Relaxed structures: Ti5HfCN5

In Ti5HfCN5, every Ti atom was replaced by V, Zr or W. Each began in the structure of Ti5HfCN5, and the atoms and the lattice relaxed within its symmetry.

W5HfCN5 (P3m1), held on the lattice of Ti5HfCN5, relaxed in PBEsol (VASP):
{"group": "P3m1", "cell": {"a": 3.03, "c": 14.76}, "sites": [["C", "1a", 0, 0, 0.589], ["Hf", "1b", "1/3", "2/3", 0.5004], ["N", "1a", 0, 0, 0.0801], ["N", "1b", "1/3", "2/3", 0.2399], ["N", "1b", "1/3", "2/3", 0.7625], ["N", "1c", "2/3", "1/3", 0.4097], ["N", "1c", "2/3", "1/3", 0.9243], ["W", "1a", 0, 0, 0.3288], ["W", "1a", 0, 0, 0.8406], ["W", "1b", "1/3", "2/3", 0], ["W", "1c", "2/3", "1/3", 0.1587], ["W", "1c", "2/3", "1/3", 0.666]]}
